Relaxed structures: MgGa2Te4

Films of MgGa2Te4 with (101) faces were cut to different thicknesses. Each has the bulk's composition, and bare surfaces. Indices refer to the conventional cell of the ordered crystal (I-42m). The in-plane lattice was held at the bulk's, and all atoms relaxed.

MgGa2Te4 (I-42m), relaxed in PBEsol:
{"group": "I-42m", "cell": {"a": 5.95, "c": 12.316}, "sites": [["Ga", "4d", 0, 0.5, 0.25], ["Mg", "2a", 0, 0, 0], ["Te", "8i", 0.2212, 0.2212, 0.6207]]}

MgGa2Te4 (I-42m), relaxed in r2SCAN:
{"group": "I-42m", "cell": {"a": 5.989, "c": 12.637}, "sites": [["Ga", "4d", 0, 0.5, 0.25], ["Mg", "2a", 0, 0, 0], ["Te", "8i", 0.2279, 0.2279, 0.6241]]}

The (101) surface of MgGa2Te4 (I-42m), 5.4 Å film, relaxed in HSE06:
7
Lattice="5.9836 0 0 -2.9918 6.9969 0 0 0 17.2805" pbc="T T F"
Te 4.261 3.34 6.453
Te 1.461 0.492 7.614
Ga 3.343 5.125 7.9
Mg -0.179 2.648 8.64
Ga 3.343 0.172 9.38
Te 1.461 4.805 9.667
Te 4.261 1.957 10.828

The (101) surface of MgGa2Te4 (I-42m), 5.4 Å film, relaxed in PBEsol:
7
Lattice="5.9503 0 0 -2.9752 6.8389 0 0 0 17.2805" pbc="T T F"
Te 4.175 3.162 6.474
Te 1.485 0.487 7.545
Ga 3.339 4.982 7.935
Mg -0.147 2.589 8.64
Ga 3.339 0.195 9.346
Te 1.485 4.69 9.736
Te 4.175 2.015 10.806

The (101) surface of MgGa2Te4 (I-42m), 5.4 Å film, relaxed in r2SCAN:
7
Lattice="5.9889 0 0 -2.9945 6.9912 0 0 0 17.2805" pbc="T T F"
Te 4.263 3.345 6.451
Te 1.464 0.494 7.615
Ga 3.346 5.124 7.901
Mg -0.181 2.646 8.64
Ga 3.346 0.169 9.38
Te 1.464 4.799 9.666
Te 4.263 1.948 10.83

The (101) surface of MgGa2Te4 (I-42m), 10.7 Å film, relaxed in HSE06:
14
Lattice="5.9836 0 0 -2.9918 6.9969 0 0 0 22.6382" pbc="T T F"
Te 4.108 3.281 6.442
Te 1.697 0.455 7.734
Ga 3.357 5.212 7.824
Mg -0.071 2.586 8.388
Te 1.454 4.725 9.493
Ga 0 6.88 9.993
Te 4.412 1.956 10.717
Te -1.571 5.99 11.921
Ga 0 1.065 12.645
Te 1.454 3.22 13.146
Mg -0.071 5.36 14.25
Ga 3.357 2.734 14.814
Te 4.689 0.493 14.904
Te -1.875 4.665 16.196

The (101) surface of MgGa2Te4 (I-42m), 10.7 Å film, relaxed in PBEsol:
14
Lattice="5.9503 0 0 -2.9752 6.8389 0 0 0 22.6382" pbc="T T F"
Te 3.998 3.055 6.53
Te 1.757 0.42 7.695
Ga 3.351 5.053 7.885
Mg -0.049 2.472 8.418
Te 1.464 4.567 9.572
Ga -0.005 6.717 10.003
Te 4.359 1.964 10.74
Te -1.591 5.802 11.898
Ga -0.005 1.049 12.635
Te 1.464 3.199 13.066
Mg -0.049 5.294 14.22
Ga 3.351 2.713 14.753
Te 4.732 0.507 14.943
Te -1.952 4.711 16.109

The (101) surface of MgGa2Te4 (I-42m), 10.7 Å film, relaxed in r2SCAN:
14
Lattice="5.9889 0 0 -2.9945 6.9912 0 0 0 22.6382" pbc="T T F"
Te 4.116 3.281 6.438
Te 1.699 0.451 7.73
Ga 3.359 5.204 7.822
Mg -0.07 2.577 8.388
Te 1.456 4.717 9.488
Ga -0.002 6.871 9.994
Te 4.414 1.956 10.715
Te -1.575 5.983 11.923
Ga -0.002 1.068 12.644
Te 1.456 3.222 13.15
Mg -0.07 5.362 14.25
Ga 3.359 2.735 14.816
Te 4.694 0.497 14.909
Te -1.873 4.658 16.2

The (101) surface of MgGa2Te4 (I-42m), 16.1 Å film, relaxed in HSE06:
21
Lattice="5.9836 0 0 -2.9918 6.9969 0 0 0 27.9958" pbc="T T F"
Te 4.074 3.306 6.429
Te 1.704 0.471 7.716
Ga 3.355 5.232 7.839
Mg -0.064 2.61 8.336
Te 1.43 4.746 9.492
Ga 0.008 6.925 9.985
Te 4.435 2.008 10.671
Te -1.637 6.04 11.86
Ga -0.005 1.173 12.647
Te 1.651 3.173 13.193
Mg 0.018 5.297 13.998
Te 4.643 0.424 14.802
Ga 2.987 2.424 15.348
Te -1.637 4.554 16.136
Te 1.443 1.589 17.324
Ga 0.008 3.669 18.01
Te 1.43 5.848 18.504
Mg 2.927 0.987 19.66
Ga 3.355 5.362 20.157
Te -1.288 3.126 20.28
Te 1.082 0.291 21.567

The (101) surface of MgGa2Te4 (I-42m), 16.1 Å film, relaxed in PBEsol:
21
Lattice="5.9503 0 0 -2.9752 6.8389 0 0 0 27.9958" pbc="T T F"
Te 3.94 3.039 6.547
Te 1.765 0.383 7.714
Ga 3.347 5.022 7.957
Mg -0.039 2.455 8.368
Te 1.42 4.538 9.612
Ga 0.006 6.727 10.036
Te 4.399 1.983 10.701
Te -1.67 5.823 11.865
Ga -0.003 1.137 12.662
Te 1.698 3.112 13.144
Mg 0.026 5.177 13.998
Te 4.673 0.404 14.852
Ga 2.972 2.379 15.334
Te -1.67 4.531 16.131
Te 1.424 1.532 17.295
Ga 0.006 3.628 17.96
Te 1.42 5.817 18.383
Mg 2.936 1.061 19.628
Ga 3.347 5.332 20.039
Te -1.21 3.133 20.282
Te 0.964 0.477 21.449

The (101) surface of MgGa2Te4 (I-42m), 16.1 Å film, relaxed in r2SCAN:
21
Lattice="5.9889 0 0 -2.9945 6.9912 0 0 0 27.9958" pbc="T T F"
Te 4.081 3.293 6.42
Te 1.707 0.452 7.708
Ga 3.357 5.21 7.833
Mg -0.063 2.587 8.331
Te 1.431 4.724 9.482
Ga 0.007 6.902 9.984
Te 4.438 1.996 10.665
Te -1.641 6.025 11.862
Ga -0.005 1.168 12.646
Te 1.651 3.17 13.192
Mg 0.019 5.293 13.998
Te 4.646 0.424 14.804
Ga 2.989 2.426 15.35
Te -1.641 4.56 16.134
Te 1.444 1.599 17.331
Ga 0.007 3.683 18.012
Te 1.431 5.862 18.514
Mg 2.932 1.008 19.665
Ga 3.357 5.375 20.163
Te -1.287 3.142 20.288
Te 1.086 0.301 21.576

The (101) surface of MgGa2Te4 (I-42m), 21.4 Å film, relaxed in HSE06:
28
Lattice="5.9836 0 0 -2.9918 6.9969 0 0 0 33.3535" pbc="T T F"
Te 4.067 3.321 6.411
Te 1.702 0.492 7.69
Ga 3.352 5.252 7.816
Mg -0.067 2.627 8.314
Te 1.423 4.767 9.466
Ga 0.005 6.949 9.96
Te 4.437 2.028 10.653
Te -1.648 6.063 11.826
Ga -0.001 1.198 12.633
Te 1.66 3.197 13.167
Mg 0.017 5.318 13.949
Te 4.62 0.449 14.777
Ga 2.995 2.47 15.335
Te -1.619 4.61 16.098
Te 1.373 1.636 17.256
Ga 0.003 3.775 18.019
Te 1.628 5.797 18.577
Mg 3.008 0.928 19.405
Te 4.652 3.048 20.186
Ga 2.991 5.048 20.72
Te 1.344 0.182 21.527
Te 1.445 4.217 22.701
Ga 0.005 6.294 23.393
Te 4.415 1.478 23.887
Mg 2.925 3.618 25.04
Ga 0.361 0.993 25.537
Te -1.29 5.754 25.663
Te 1.076 2.925 26.943

The (101) surface of MgGa2Te4 (I-42m), 21.4 Å film, relaxed in PBEsol:
28
Lattice="5.9503 0 0 -2.9752 6.8389 0 0 0 33.3535" pbc="T T F"
Te 3.926 3.04 6.562
Te 1.762 0.39 7.713
Ga 3.342 5.03 7.968
Mg -0.044 2.458 8.373
Te 1.407 4.544 9.615
Ga 0 6.739 10.038
Te 4.404 1.985 10.714
Te -1.688 5.825 11.85
Ga 0 1.137 12.682
Te 1.711 3.107 13.15
Mg 0.022 5.169 13.957
Te 4.637 0.395 14.852
Ga 2.983 2.4 15.357
Te -1.636 4.562 16.111
Te 1.339 1.543 17.242
Ga 0.007 3.704 17.997
Te 1.662 5.709 18.501
Mg 2.997 0.936 19.396
Te -1.264 2.998 20.204
Ga 2.975 4.968 20.671
Te 1.287 0.28 21.504
Te 1.429 4.119 22.639
Ga 0 6.205 23.315
Te 4.383 1.56 23.739
Mg 2.931 3.647 24.98
Ga 0.367 1.074 25.385
Te -1.213 5.715 25.64
Te 0.951 3.065 26.792

The (101) surface of MgGa2Te4 (I-42m), 21.4 Å film, relaxed in r2SCAN:
28
Lattice="5.9889 0 0 -2.9945 6.9912 0 0 0 33.3535" pbc="T T F"
Te 4.076 3.295 6.396
Te 1.706 0.458 7.677
Ga 3.354 5.216 7.806
Mg -0.066 2.589 8.304
Te 1.424 4.731 9.45
Ga 0.004 6.912 9.955
Te 4.441 2.002 10.642
Te -1.652 6.033 11.824
Ga -0.002 1.178 12.629
Te 1.661 3.181 13.162
Mg 0.018 5.3 13.945
Te 4.622 0.435 14.776
Ga 2.997 2.46 15.334
Te -1.621 4.605 16.093
Te 1.373 1.635 17.261
Ga 0.003 3.78 18.02
Te 1.628 5.806 18.577
Mg 3.012 0.94 19.409
Te 4.655 3.06 20.191
Ga 2.992 5.062 20.724
Te 1.343 0.207 21.529
Te 1.446 4.239 22.712
Ga 0.004 6.319 23.399
Te 4.419 1.51 23.903
Mg 2.929 3.651 25.049
Ga 0.359 1.025 25.548
Te -1.289 5.783 25.677
Te 1.082 2.946 26.957
